Relaxed structures: GaAl2BN4

The Al and Ga atoms of GaAl2BN4 were arranged in different patterns on the sites that they share. All patterns used one cell of 16 atoms with 6 of these sites, and the atoms and the lattice relaxed.

GaAl2BN4 (Pm), relaxed in PBE (VASP):
{"group": "Pm", "cell": {"a": 4.276, "b": 3.0, "c": 6.011, "beta": 90.02}, "sites": [["Al", "1a", 0.0067, 0, 0.9972], ["Al", "1b", 0.4996, 0.5, 0.7335], ["B", "1a", 0.9808, 0, 0.5026], ["Ga", "1b", 0.4986, 0.5, 0.2667], ["N", "1a", 0.7685, 0, 0.7217], ["N", "1a", 0.7878, 0, 0.2778], ["N", "1b", 0.1933, 0.5, 0.5072], ["N", "1b", 0.2646, 0.5, 0.9933]]}

GaAl2BN4 (Pmm2), relaxed in PBE (VASP):
{"group": "Pmm2", "cell": {"a": 3.001, "b": 6.047, "c": 4.251}, "sites": [["Al", "2h", 0.5, 0.2315, 0.5036], ["B", "1a", 0, 0, 0.0214], ["Ga", "1b", 0, 0.5, 0.9999], ["N", "1c", 0.5, 0, 0.8036], ["N", "1d", 0.5, 0.5, 0.7155], ["N", "2g", 0, 0.2148, 0.2353]]}
